Relaxed structures: SnPtS4

The amount of N in SnPtS4 was varied, by putting it in place of one S atom (site 2 of 4) in cells of 24 and 6 atoms. In each cell the atoms and the lattice relaxed.

N substituting for S (site 2 of 4) in SnPtS4 (P3m1), 6.25% N, relaxed in PBE+D3(BJ) (VASP):
{"group": "P3m1", "cell": {"a": 7.179, "c": 10.479}, "sites": [["N", "1a", 0, 0, 0.7865], ["Pt", "1a", 0, 0, 0.3668], ["Pt", "3d", 0.0001, 0.5001, 0.368], ["S", "1b", "1/3", "2/3", 0.0076], ["S", "1b", "1/3", "2/3", 0.4838], ["S", "1c", "2/3", "1/3", 0.2545], ["S", "3d", 0.1673, 0.3346, 0.2541], ["S", "3d", 0.3316, 0.1658, 0.4837], ["S", "3d", 0.3355, 0.1678, 0.0264], ["S", "3d", 0.5038, 0.0077, 0.7357], ["Sn", "1c", "2/3", "1/3", 0.8861], ["Sn", "3d", 0.158, 0.316, 0.8705]]}

N substituting for S (site 2 of 4) in SnPtS4 (P3m1), 25% N, spin-polarized, relaxed in PBE+D3(BJ) (VASP):
6
Lattice="1.737 0 3.0087 1.737 0 -3.0087 0 9.7202 0" pbc="T T T"
Pt 1.737 3.649 -1.003
N 1.737 7.365 -1.003
S 0 0.24 0
S 0 4.937 0
S 1.737 2.377 1.003
Sn 1.737 8.162 1.003
